Relaxed structures: Sr3Ga2O6

Films of Sr3Ga2O6 with (101) faces were cut to different thicknesses. Each has the bulk's composition, and bare surfaces. Indices refer to the conventional cell of the ordered crystal (I4/mmm). The in-plane lattice was held at the bulk's, and all atoms relaxed.

Sr3Ga2O6 (I4/mmm), relaxed in HSE06 (VASP):
{"group": "I4/mmm", "cell": {"a": 3.853, "c": 20.223}, "sites": [["Ga", "4e", 0, 0, 0.3958], ["O", "4e", 0, 0, 0.3036], ["O", "8g", 0, 0.5, 0.0844], ["Sr", "2a", 0, 0, 0], ["Sr", "4e", 0, 0, 0.1817]]}

The (101) surface of Sr3Ga2O6 (I4/mmm), 3.8 Å film, relaxed in HSE06 (VASP):
11
Lattice="3.8533 0 0 -1.9266 10.2935 0 0 0 16.1435" pbc="T T F"
O 0 1.291 6.425
Ga 1.927 1.712 6.767
O 1.927 3.502 7.194
Sr 1.927 5.883 7.487
O 0 7.872 7.654
Sr 1.927 9.564 8.072
O 1.927 0.963 8.489
Sr 0 2.952 8.656
O 0 5.333 8.949
Ga 0 7.123 9.377
O 1.927 7.544 9.719

The (101) surface of Sr3Ga2O6 (I4/mmm), 3.8 Å film, relaxed in PBEsol (VASP):
11
Lattice="3.8491 0 0 -1.9245 10.2259 0 0 0 16.1435" pbc="T T F"
O 0 1.275 6.445
Ga 1.925 1.698 6.76
O 1.925 3.494 7.198
Sr 1.925 5.856 7.498
O 0 7.827 7.65
Sr 1.925 9.502 8.072
O 1.925 0.95 8.494
Sr 0 2.921 8.646
O 0 5.283 8.945
Ga 0 7.079 9.384
O 1.925 7.502 9.698

The (101) surface of Sr3Ga2O6 (I4/mmm), 3.8 Å film, relaxed in r2SCAN (VASP):
11
Lattice="3.8594 0 0 -1.9297 10.2937 0 0 0 16.1435" pbc="T T F"
O 0 1.292 6.437
Ga 1.93 1.708 6.759
O 1.93 3.505 7.192
Sr 1.93 5.89 7.482
O 0 7.874 7.65
Sr 1.93 9.564 8.072
O 1.93 0.961 8.493
Sr 0 2.945 8.662
O 0 5.33 8.951
Ga 0 7.127 9.385
O 1.93 7.543 9.706

The (101) surface of Sr3Ga2O6 (I4/mmm), 7.6 Å film, relaxed in HSE06 (VASP):
22
Lattice="3.8533 0 0 -1.9266 10.2935 0 0 0 19.9239" pbc="T T F"
O 0 1.363 6.369
Ga 1.927 1.817 6.711
O 1.927 3.56 7.237
Sr 1.927 5.95 7.58
O 0 7.725 7.708
Sr 1.927 9.539 7.947
O 1.927 0.83 8.344
Sr 0 2.926 8.772
O 0 5.342 9.285
Ga 0 7.208 9.583
O 1.927 7.599 9.693
O 0 0.507 10.231
Ga 1.927 0.898 10.341
O 1.927 2.764 10.639
Sr 1.927 5.18 11.152
O 0 7.276 11.58
Sr 1.927 8.86 11.976
O 1.927 0.381 12.216
Sr 0 2.155 12.344
O 0 4.546 12.687
Ga 0 6.289 13.213
O 1.927 6.743 13.555

The (101) surface of Sr3Ga2O6 (I4/mmm), 7.6 Å film, relaxed in PBEsol (VASP):
22
Lattice="3.8491 0 0 -1.9245 10.2259 0 0 0 19.9239" pbc="T T F"
O 0 1.352 6.397
Ga 1.925 1.814 6.706
O 1.925 3.556 7.252
Sr 1.925 5.918 7.597
O 0 7.683 7.706
Sr 1.925 9.48 7.953
O 1.925 0.82 8.343
Sr 0 2.896 8.775
O 0 5.298 9.286
Ga 0 7.173 9.586
O 1.925 7.56 9.698
O 0 0.493 10.226
Ga 1.925 0.88 10.338
O 1.925 2.755 10.637
Sr 1.925 5.157 11.149
O 0 7.233 11.581
Sr 1.925 8.799 11.971
O 1.925 0.369 12.218
Sr 0 2.135 12.327
O 0 4.496 12.672
Ga 0 6.239 13.218
O 1.925 6.701 13.527

The (101) surface of Sr3Ga2O6 (I4/mmm), 7.6 Å film, relaxed in r2SCAN (VASP):
22
Lattice="3.8594 0 0 -1.9297 10.2937 0 0 0 19.9239" pbc="T T F"
O 0 1.368 6.378
Ga 1.93 1.819 6.695
O 1.93 3.569 7.228
Sr 1.93 5.954 7.578
O 0 7.739 7.709
Sr 1.93 9.54 7.944
O 1.93 0.84 8.34
Sr 0 2.918 8.77
O 0 5.344 9.284
Ga 0 7.218 9.59
O 1.93 7.601 9.697
O 0 0.505 10.227
Ga 1.93 0.888 10.334
O 1.93 2.762 10.64
Sr 1.93 5.188 11.154
O 0 7.266 11.584
Sr 1.93 8.86 11.979
O 1.93 0.367 12.215
Sr 0 2.152 12.346
O 0 4.537 12.696
Ga 0 6.287 13.228
O 1.93 6.738 13.546

The (101) surface of Sr3Ga2O6 (I4/mmm), 11.3 Å film, relaxed in HSE06 (VASP):
33
Lattice="3.8533 0 0 -1.9266 10.2935 0 0 0 23.7043" pbc="T T F"
O 0 1.35 6.372
Ga 1.927 1.809 6.723
O 1.927 3.543 7.262
Sr 1.927 5.928 7.571
O 0 7.69 7.686
Sr 1.927 9.525 7.927
O 1.927 0.811 8.347
Sr 0 2.923 8.814
O 0 5.309 9.312
Ga 0 7.174 9.564
O 1.927 7.558 9.637
O 0 0.539 10.216
Ga 1.927 0.926 10.326
O 1.927 2.764 10.707
Sr 1.927 5.241 11.207
O 0 7.181 11.553
Sr 1.927 8.835 11.852
O 1.927 0.196 12.151
Sr 0 2.135 12.498
O 0 4.612 12.997
Ga 0 6.45 13.378
O 1.927 6.838 13.489
Ga 1.927 0.203 14.14
O 1.927 10.112 14.067
O 1.927 2.068 14.392
Sr 1.927 4.453 14.89
O 0 6.566 15.358
Sr 1.927 8.145 15.777
O 0 9.98 16.018
Sr 0 1.449 16.133
O 0 3.833 16.442
Ga 0 5.567 16.982
O 1.927 6.026 17.333

The (101) surface of Sr3Ga2O6 (I4/mmm), 11.3 Å film, relaxed in PBEsol (VASP):
33
Lattice="3.8491 0 0 -1.9245 10.2259 0 0 0 23.7043" pbc="T T F"
O 0 1.344 6.401
Ga 1.925 1.81 6.719
O 1.925 3.543 7.279
Sr 1.925 5.9 7.588
O 0 7.652 7.682
Sr 1.925 9.471 7.936
O 1.925 0.805 8.348
Sr 0 2.897 8.817
O 0 5.269 9.315
Ga 0 7.144 9.565
O 1.925 7.52 9.639
O 0 0.531 10.213
Ga 1.925 0.919 10.327
O 1.925 2.762 10.713
Sr 1.925 5.209 11.204
O 0 7.136 11.554
Sr 1.925 8.777 11.852
O 1.925 0.192 12.151
Sr 0 2.119 12.5
O 0 4.566 12.992
Ga 0 6.41 13.377
O 1.925 6.797 13.491
Ga 1.925 0.185 14.139
O 1.925 10.034 14.065
O 1.925 2.059 14.389
Sr 1.925 4.431 14.888
O 0 6.523 15.356
Sr 1.925 8.084 15.768
O 0 9.902 16.023
Sr 0 1.428 16.116
O 0 3.785 16.425
Ga 0 5.519 16.985
O 1.925 5.984 17.303

The (101) surface of Sr3Ga2O6 (I4/mmm), 11.3 Å film, relaxed in r2SCAN (VASP):
33
Lattice="3.8594 0 0 -1.9297 10.2937 0 0 0 23.7043" pbc="T T F"
O 0 1.36 6.377
Ga 1.93 1.816 6.704
O 1.93 3.556 7.252
Sr 1.93 5.937 7.561
O 0 7.711 7.679
Sr 1.93 9.532 7.924
O 1.93 0.829 8.343
Sr 0 2.919 8.808
O 0 5.315 9.301
Ga 0 7.189 9.562
O 1.93 7.562 9.633
O 0 0.542 10.214
Ga 1.93 0.926 10.324
O 1.93 2.771 10.708
Sr 1.93 5.242 11.201
O 0 7.177 11.552
Sr 1.93 8.835 11.852
O 1.93 0.2 12.152
Sr 0 2.135 12.503
O 0 4.606 12.996
Ga 0 6.451 13.381
O 1.93 6.835 13.49
Ga 1.93 0.188 14.142
O 1.93 10.108 14.071
O 1.93 2.061 14.403
Sr 1.93 4.457 14.897
O 0 6.548 15.361
Sr 1.93 8.138 15.781
O 0 9.959 16.025
Sr 0 1.44 16.143
O 0 3.82 16.453
Ga 0 5.56 17
O 1.93 6.016 17.328
